Relaxed structures: Ge2Si3

Hydrostatic pressure was applied to Ge2Si3. The atoms and the lattice relaxed at each pressure.

Ge2Si3 (Cm), at 1 GPa, relaxed in PBE (GPAW):
{"group": "Cm", "cell": {"a": 13.034, "b": 3.936, "c": 9.629, "beta": 119.54}, "sites": [["Ge", "2a", 0.0962, 0.5, 0.6474], ["Ge", "2a", 0.1977, 0, 0.2972], ["Ge", "2a", 0.3013, 0.5, 0.6978], ["Ge", "2a", 0.4051, 0, 0.8579], ["Si", "2a", 0.1049, 0.5, 0.9043], ["Si", "2a", 0.2014, 0, 0.0475], ["Si", "2a", 0.3005, 0.5, 0.4469], ["Si", "2a", 0.4002, 0, 0.1059], ["Si", "2a", 0.4961, 0.5, 0.4951], ["Si", "2a", 0.4966, 0.5, 0.2501]]}

Ge2Si3 (Cm), at 2 GPa, relaxed in PBE (GPAW):
{"group": "Cm", "cell": {"a": 12.982, "b": 3.92, "c": 9.591, "beta": 119.55}, "sites": [["Ge", "2a", 0.0962, 0.5, 0.6474], ["Ge", "2a", 0.1977, 0, 0.2971], ["Ge", "2a", 0.3013, 0.5, 0.6978], ["Ge", "2a", 0.4051, 0, 0.8579], ["Si", "2a", 0.1049, 0.5, 0.9043], ["Si", "2a", 0.2014, 0, 0.0475], ["Si", "2a", 0.3005, 0.5, 0.4468], ["Si", "2a", 0.4002, 0, 0.1059], ["Si", "2a", 0.4961, 0.5, 0.4951], ["Si", "2a", 0.4966, 0.5, 0.2501]]}

Ge2Si3 (Cm), at 3 GPa, relaxed in PBE (GPAW):
{"group": "Cm", "cell": {"a": 12.933, "b": 3.906, "c": 9.555, "beta": 119.55}, "sites": [["Ge", "2a", 0.0962, 0.5, 0.6475], ["Ge", "2a", 0.1977, 0, 0.2971], ["Ge", "2a", 0.3013, 0.5, 0.6978], ["Ge", "2a", 0.4051, 0, 0.8579], ["Si", "2a", 0.1049, 0.5, 0.9043], ["Si", "2a", 0.2013, 0, 0.0474], ["Si", "2a", 0.3005, 0.5, 0.4468], ["Si", "2a", 0.4002, 0, 0.106], ["Si", "2a", 0.4961, 0.5, 0.4952], ["Si", "2a", 0.4966, 0.5, 0.2501]]}
